Relaxed structures: Sb3Ga3P2As4

In Sb3Ga3P2As4, a fraction x of the Ga atoms was replaced by Al. Every composition used one cell of 12 atoms with 3 of these sites, and the atoms and the lattice relaxed.

Sb3Ga3P2As4 (Cm), relaxed in rev-vdW-DF2 (VASP):
{"group": "Cm", "cell": {"a": 15.517, "b": 4.026, "c": 9.836, "beta": 108.33}, "sites": [["As", "2a", 0.2023, 0.5, 0.8999], ["As", "2a", 0.324, 0, 0.6162], ["As", "2a", 0.3693, 0, 0.2346], ["As", "2a", 0.4892, 0.5, 0.9486], ["Ga", "2a", 0.1056, 0, 0.8191], ["Ga", "2a", 0.2697, 0.5, 0.1681], ["Ga", "2a", 0.4469, 0, 0.4987], ["P", "2a", 0.0371, 0, 0.5648], ["P", "2a", 0.154, 0.5, 0.285], ["Sb", "2a", 0.037, 0, 0.2393], ["Sb", "2a", 0.2, 0.5, 0.567], ["Sb", "2a", 0.3649, 0, 0.9087]]}

Sb3Ga3P2As4 (Cm), relaxed in PBE (CP2K):
{"group": "Cm", "cell": {"a": 15.745, "b": 4.054, "c": 9.942, "beta": 108.75}, "sites": [["As", "2a", 0.0113, 0, 0.0512], ["As", "2a", 0.1307, 0.5, 0.7654], ["As", "2a", 0.1763, 0.5, 0.3839], ["As", "2a", 0.2985, 0, 0.0997], ["Ga", "2a", 0.0536, 0.5, 0.5016], ["Ga", "2a", 0.2297, 0, 0.832], ["Ga", "2a", 0.3947, 0.5, 0.18], ["P", "2a", 0.3452, 0, 0.7156], ["P", "2a", 0.4653, 0.5, 0.4328], ["Sb", "2a", 0.1344, 0.5, 0.0921], ["Sb", "2a", 0.2989, 0, 0.4338], ["Sb", "2a", 0.4613, 0.5, 0.7619]]}

Sb3AlGa2P2As4 (Cm), relaxed in rev-vdW-DF2 (VASP):
{"group": "Cm", "cell": {"a": 15.529, "b": 4.026, "c": 9.837, "beta": 108.33}, "sites": [["Al", "2a", 0.1047, 0, 0.8202], ["As", "2a", 0.2001, 0.5, 0.9005], ["As", "2a", 0.3238, 0, 0.6153], ["As", "2a", 0.3703, 0, 0.234], ["As", "2a", 0.4889, 0.5, 0.9484], ["Ga", "2a", 0.2706, 0.5, 0.168], ["Ga", "2a", 0.4471, 0, 0.4986], ["P", "2a", 0.0368, 0, 0.5668], ["P", "2a", 0.1549, 0.5, 0.2847], ["Sb", "2a", 0.0379, 0, 0.2386], ["Sb", "2a", 0.2, 0.5, 0.5668], ["Sb", "2a", 0.365, 0, 0.9081]]}

Sb3AlGa2P2As4 (Cm), relaxed in PBE (CP2K):
{"group": "Cm", "cell": {"a": 15.747, "b": 4.05, "c": 9.943, "beta": 108.77}, "sites": [["Al", "2a", 0.3957, 0.5, 0.1793], ["As", "2a", 0.0108, 0, 0.0513], ["As", "2a", 0.1301, 0.5, 0.7661], ["As", "2a", 0.1762, 0.5, 0.3843], ["As", "2a", 0.3011, 0, 0.1], ["Ga", "2a", 0.0535, 0.5, 0.5018], ["Ga", "2a", 0.2296, 0, 0.8329], ["P", "2a", 0.3443, 0, 0.7154], ["P", "2a", 0.4654, 0.5, 0.4306], ["Sb", "2a", 0.1338, 0.5, 0.0925], ["Sb", "2a", 0.2987, 0, 0.4337], ["Sb", "2a", 0.4605, 0.5, 0.7622]]}

Sb3Al2GaP2As4 (Cm), relaxed in rev-vdW-DF2 (VASP):
{"group": "Cm", "cell": {"a": 15.546, "b": 4.024, "c": 9.842, "beta": 108.38}, "sites": [["Al", "2a", 0.1049, 0, 0.8199], ["Al", "2a", 0.2698, 0.5, 0.1684], ["As", "2a", 0.1996, 0.5, 0.9026], ["As", "2a", 0.3247, 0, 0.6154], ["As", "2a", 0.3683, 0, 0.2349], ["As", "2a", 0.4888, 0.5, 0.9476], ["Ga", "2a", 0.4477, 0, 0.4984], ["P", "2a", 0.0376, 0, 0.5663], ["P", "2a", 0.1548, 0.5, 0.2844], ["Sb", "2a", 0.0379, 0, 0.238], ["Sb", "2a", 0.2008, 0.5, 0.5662], ["Sb", "2a", 0.365, 0, 0.908]]}

Sb3Al2GaP2As4 (Cm), relaxed in PBE (CP2K):
{"group": "Cm", "cell": {"a": 15.76, "b": 4.046, "c": 9.945, "beta": 108.87}, "sites": [["Al", "2a", 0.2301, 0, 0.8318], ["Al", "2a", 0.3951, 0.5, 0.1794], ["As", "2a", 0.0108, 0, 0.0526], ["As", "2a", 0.1326, 0.5, 0.7652], ["As", "2a", 0.1757, 0.5, 0.3844], ["As", "2a", 0.3011, 0, 0.097], ["Ga", "2a", 0.0532, 0.5, 0.5018], ["P", "2a", 0.3441, 0, 0.7162], ["P", "2a", 0.4647, 0.5, 0.431], ["Sb", "2a", 0.1338, 0.5, 0.0927], ["Sb", "2a", 0.2983, 0, 0.4346], ["Sb", "2a", 0.4603, 0.5, 0.7633]]}

Sb3Al3P2As4 (Cm), relaxed in rev-vdW-DF2 (VASP):
{"group": "Cm", "cell": {"a": 15.567, "b": 4.025, "c": 9.852, "beta": 108.48}, "sites": [["Al", "2a", 0.0532, 0.5, 0.5005], ["Al", "2a", 0.2295, 0, 0.8322], ["Al", "2a", 0.3945, 0.5, 0.1799], ["As", "2a", 0.0105, 0, 0.0524], ["As", "2a", 0.1317, 0.5, 0.763], ["As", "2a", 0.1756, 0.5, 0.385], ["As", "2a", 0.2995, 0, 0.0981], ["P", "2a", 0.3448, 0, 0.7168], ["P", "2a", 0.4657, 0.5, 0.4321], ["Sb", "2a", 0.1343, 0.5, 0.0927], ["Sb", "2a", 0.299, 0, 0.4349], ["Sb", "2a", 0.4617, 0.5, 0.7625]]}

Sb3Al3P2As4 (Cm), relaxed in PBE (CP2K):
{"group": "Cm", "cell": {"a": 15.77, "b": 4.045, "c": 9.948, "beta": 108.97}, "sites": [["Al", "2a", 0.0538, 0.5, 0.5003], ["Al", "2a", 0.2295, 0, 0.8321], ["Al", "2a", 0.3947, 0.5, 0.1792], ["As", "2a", 0.0104, 0, 0.0527], ["As", "2a", 0.1323, 0.5, 0.7623], ["As", "2a", 0.1755, 0.5, 0.3852], ["As", "2a", 0.3003, 0, 0.0975], ["P", "2a", 0.3439, 0, 0.7177], ["P", "2a", 0.4681, 0.5, 0.4295], ["Sb", "2a", 0.1335, 0.5, 0.0935], ["Sb", "2a", 0.2978, 0, 0.4361], ["Sb", "2a", 0.4602, 0.5, 0.7639]]}
